Relaxed structures: TiRhAs

In TiRhAs, one Ti atom in 9 was replaced by Mg, Mn or W. All runs used one cell of 27 atoms, in which the atoms and the lattice relaxed.

TiRhAs (P31m), relaxed in r2SCAN:
{"group": "P31m", "cell": {"a": 6.469, "c": 3.728}, "sites": [["As", "1a", 0, 0, 0.9997], ["As", "2b", "1/3", "2/3", 0.5003], ["Rh", "3c", 0, 0.2599, 0.4996], ["Ti", "3c", 0, 0.5896, 0.0003]]}

TiRhAs (P31m), relaxed in PBEsol:
{"group": "P31m", "cell": {"a": 6.428, "c": 3.703}, "sites": [["As", "1a", 0, 0, 0.0005], ["As", "2b", "1/3", "2/3", 0.4996], ["Rh", "3c", 0, 0.7419, 0.5005], ["Ti", "3c", 0, 0.4109, 0.9996]]}

TiRhAs (P31m), relaxed in HSE06:
{"group": "P31m", "cell": {"a": 6.452, "c": 3.688}, "sites": [["As", "1a", 0, 0, 0.9998], ["As", "2b", "1/3", "2/3", 0.5001], ["Rh", "3c", 0, 0.7375, 0.4999], ["Ti", "3c", 0, 0.4106, 0]]}

Mg substituting for Ti in TiRhAs (P31m), 1 in 9, relaxed in r2SCAN:
27
Lattice="6.4528 0 3.7316 -3.2269 5.6441 3.7324 -3.2269 -5.6441 3.7324" pbc="T T T"
Ti -1.31 -2.298 3.732
As -0.001 0 3.748
Ti 2.665 0 3.735
As 6.358 0 3.716
Ti -1.31 2.298 3.732
Rh -2.369 -4.235 5.578
As 0.017 -3.713 5.608
As -3.21 -1.929 5.584
As 3.246 -1.889 5.604
Rh 0.877 -1.427 5.606
Rh -1.719 0 5.602
Rh 4.784 0 5.629
Rh 0.877 1.427 5.606
As -3.21 1.929 5.584
As 3.246 1.889 5.604
As 0.017 3.713 5.608
Rh -2.369 4.235 5.578
Ti 1.89 -3.313 7.468
Ti -1.337 -2.332 7.457
Mg -3.829 0 7.459
As -0.03 0 7.465
Ti 2.646 0 7.467
Ti -1.337 2.332 7.457
Ti 1.89 3.313 7.468
Rh 0.834 -1.446 9.335
Rh -1.709 0 9.316
Rh 0.834 1.446 9.335

Mg substituting for Ti in TiRhAs (P31m), 1 in 9, relaxed in PBEsol:
27
Lattice="6.4121 0 3.6959 -3.208 5.6226 3.6993 -3.208 -5.6226 3.6993" pbc="T T T"
Ti -1.288 -2.283 3.694
As 0.016 0 3.711
Ti 2.649 0 3.709
As 6.28 0 3.671
Ti -1.288 2.283 3.694
Rh -2.37 -4.218 5.507
As -3.189 -1.917 5.528
As -3.189 1.917 5.528
Rh -2.37 4.218 5.507
As 0.009 -3.711 5.558
As 3.217 -1.874 5.561
Rh 0.846 -1.43 5.55
Rh -1.681 0 5.585
Rh 4.769 0 5.587
Rh 0.846 1.43 5.55
As 3.217 1.874 5.561
As 0.009 3.711 5.558
Ti 1.868 -3.296 7.402
Ti -1.321 -2.331 7.395
Mg -3.821 0 7.382
As 0.016 0 7.402
Ti 2.637 0 7.402
Ti -1.321 2.331 7.395
Ti 1.868 3.296 7.402
Rh -1.683 0 9.181
Rh 0.815 -1.443 9.272
Rh 0.815 1.443 9.272

Mg substituting for Ti in TiRhAs (P31m), 1 in 9, relaxed in HSE06:
27
Lattice="6.4692 0 3.6886 -3.2355 5.6141 3.6902 -3.2355 -5.6141 3.6902" pbc="T T T"
Ti -1.339 -2.287 3.691
As -0.035 0 3.703
Ti 2.692 0 3.671
As 6.39 0 3.679
Ti -1.339 2.287 3.691
Rh -2.336 -4.22 5.532
As 0.027 -3.657 5.543
As -3.215 -1.944 5.524
As 3.265 -1.903 5.538
Rh 0.927 -1.395 5.544
Rh -1.77 0 5.514
Rh 4.748 0 5.546
Rh 0.927 1.395 5.544
As -3.215 1.944 5.524
As 3.265 1.903 5.538
As 0.027 3.657 5.543
Rh -2.336 4.22 5.532
Ti 1.884 -3.3 7.381
Ti -1.36 -2.31 7.374
Mg -3.839 0 7.381
As -0.083 0 7.378
Ti 2.662 0 7.391
Ti -1.36 2.31 7.374
Ti 1.884 3.3 7.381
Rh 0.87 -1.427 9.208
Rh 0.87 1.427 9.208
Rh -1.767 0 9.256

Mn substituting for Ti in TiRhAs (P31m), 1 in 9, spin-polarized, relaxed in r2SCAN:
27
Lattice="6.4396 0 3.7332 -3.2219 5.6242 3.7367 -3.2219 -5.6242 3.7367" pbc="T T T"
Ti -1.312 -2.302 3.738
Ti 2.652 0 3.743
As 6.383 0 3.713
Ti -1.312 2.302 3.738
As -0.009 0 3.757
Rh -2.377 -4.207 5.587
As 0.003 -3.722 5.605
As -3.213 -1.904 5.598
As 3.236 -1.879 5.602
Rh 0.861 -1.439 5.614
Rh -1.712 0 5.619
Rh 4.783 0 5.62
Rh 0.861 1.439 5.614
As -3.213 1.904 5.598
As 3.236 1.879 5.602
As 0.003 3.722 5.605
Rh -2.377 4.207 5.587
Ti 1.89 -3.305 7.467
Ti -1.332 -2.316 7.468
Mn -3.819 0 7.465
As -0.017 0 7.474
Ti 2.645 0 7.462
Ti -1.332 2.316 7.468
Ti 1.89 3.305 7.467
Rh 0.834 -1.449 9.348
Rh -1.706 0 9.322
Rh 0.834 1.449 9.348

Mn substituting for Ti in TiRhAs (P31m), 1 in 9, spin-polarized, relaxed in PBEsol:
27
Lattice="6.3968 0 3.7042 -3.1998 5.5755 3.7066 -3.1998 -5.5755 3.7066" pbc="T T T"
Ti -1.307 -2.291 3.71
As -0.002 0 3.728
Ti 2.635 0 3.723
Ti -1.307 2.291 3.71
Rh -2.38 -4.154 5.545
Rh -2.38 4.154 5.545
As -0.006 -3.725 5.551
As -3.201 -1.86 5.562
As 3.205 -1.855 5.559
Rh 0.826 -1.449 5.564
Rh -1.668 0 5.588
Rh 4.773 0 5.57
Rh 0.826 1.449 5.564
As -3.201 1.86 5.562
As 3.205 1.855 5.559
As -0.006 3.725 5.551
Ti 1.879 -3.282 7.408
Ti -1.309 -2.297 7.408
Mn -3.8 0 7.408
As 0.016 0 7.41
Ti 2.636 0 7.394
Ti -1.309 2.297 7.408
Ti 1.879 3.282 7.408
Rh -1.657 0 9.234
Rh 0.817 -1.44 9.275
Rh 0.817 1.44 9.275
As -0.023 0 11.101

Mn substituting for Ti in TiRhAs (P31m), 1 in 9, spin-polarized, relaxed in HSE06:
27
Lattice="6.4333 0 3.7023 -3.2189 5.6058 3.7061 -3.2189 -5.6058 3.7061" pbc="T T T"
Ti -1.311 -2.296 3.707
As -0.013 0 3.739
Ti 2.659 0 3.705
As 6.362 0 3.663
Ti -1.311 2.296 3.707
Rh -2.376 -4.205 5.548
As -3.197 -1.915 5.539
As -3.197 1.915 5.539
Rh -2.376 4.205 5.548
As -0.003 -3.679 5.565
As 3.244 -1.875 5.554
Rh 0.895 -1.423 5.571
Rh -1.738 0 5.565
Rh 4.786 0 5.577
Rh 0.895 1.423 5.571
As 3.244 1.875 5.554
As -0.003 3.679 5.565
Ti 1.881 -3.294 7.394
Ti -1.345 -2.301 7.415
Mn -3.819 0 7.397
As -0.043 0 7.42
Ti 2.642 0 7.41
Ti -1.345 2.301 7.415
Ti 1.881 3.294 7.394
Rh 0.86 -1.455 9.268
Rh -1.762 0 9.261
Rh 0.86 1.455 9.268

W substituting for Ti in TiRhAs (P31m), 1 in 9, relaxed in r2SCAN:
27
Lattice="6.4341 0 3.7114 -3.217 5.6544 3.7113 -3.217 -5.6544 3.7113" pbc="T T T"
Rh -1.607 0 1.855
Ti -1.309 -2.338 3.706
As 0.044 0 3.714
Ti 2.636 0 3.713
Ti -1.309 2.338 3.706
Rh -2.454 -4.066 5.564
As -0.039 -3.849 5.588
As -3.236 -1.801 5.559
As 3.197 -1.83 5.554
Rh 0.775 -1.595 5.559
Rh -1.599 0 5.573
Rh 0.775 1.595 5.559
As -3.236 1.801 5.559
As 3.197 1.83 5.554
As -0.039 3.849 5.588
Rh -2.454 4.066 5.564
Ti 1.904 -3.331 7.415
Ti -1.311 -2.264 7.436
As -6.341 0 7.431
W -3.801 0 7.438
As 0.096 0 7.412
Ti 2.659 0 7.407
Ti -1.311 2.264 7.436
Ti 1.904 3.331 7.415
Rh 0.792 -1.561 9.291
Rh -1.589 0 9.266
Rh 0.792 1.561 9.291

W substituting for Ti in TiRhAs (P31m), 1 in 9, relaxed in PBEsol:
27
Lattice="6.4199 0 3.7026 -3.2103 5.5647 3.7032 -3.2103 -5.5647 3.7032" pbc="T T T"
Ti -1.321 -2.309 3.694
As 0 0 3.704
Ti 2.63 0 3.7
Ti -1.321 2.309 3.694
As -3.218 -1.814 5.548
As 3.203 -1.837 5.541
Rh 0.809 -1.485 5.543
Rh 0.809 1.485 5.543
As -3.218 1.814 5.548
As 3.203 1.837 5.541
Rh -2.411 -4.07 5.567
As -0.021 -3.74 5.575
Rh -1.631 0 5.56
Rh 4.786 0 5.553
As -0.021 3.74 5.575
Rh -2.411 4.07 5.567
Ti 1.898 -3.28 7.398
Ti -1.319 -2.242 7.423
As -6.362 0 7.413
W -3.801 0 7.421
As 0.046 0 7.399
Ti 2.65 0 7.392
Ti -1.319 2.242 7.423
Ti 1.898 3.28 7.398
Rh -1.626 0 9.25
Rh 0.82 -1.473 9.258
Rh 0.82 1.473 9.258

W substituting for Ti in TiRhAs (P31m), 1 in 9, relaxed in HSE06:
27
Lattice="6.3996 0 3.6797 -3.1994 5.6481 3.679 -3.1994 -5.6481 3.679" pbc="T T T"
Rh -1.587 0 1.835
Ti -1.307 -2.339 3.678
As 0.053 0 3.681
Ti 2.613 0 3.676
Ti -1.307 2.339 3.678
Rh -2.448 -4.038 5.51
As -0.037 -3.864 5.543
As -3.219 -1.783 5.512
As 3.18 -1.808 5.506
Rh 0.764 -1.621 5.512
Rh -1.578 0 5.526
Rh 0.764 1.621 5.512
As -3.219 1.783 5.512
As 3.18 1.808 5.506
As -0.037 3.864 5.543
Rh -2.448 4.038 5.51
As 0.109 0 7.345
Ti 2.639 0 7.349
Ti 1.893 -3.31 7.353
Ti -1.3 -2.273 7.37
As -6.298 0 7.366
W -3.785 0 7.374
Ti -1.3 2.273 7.37
Ti 1.893 3.31 7.353
Rh 0.78 -1.586 9.21
Rh -1.564 0 9.187
Rh 0.78 1.586 9.21
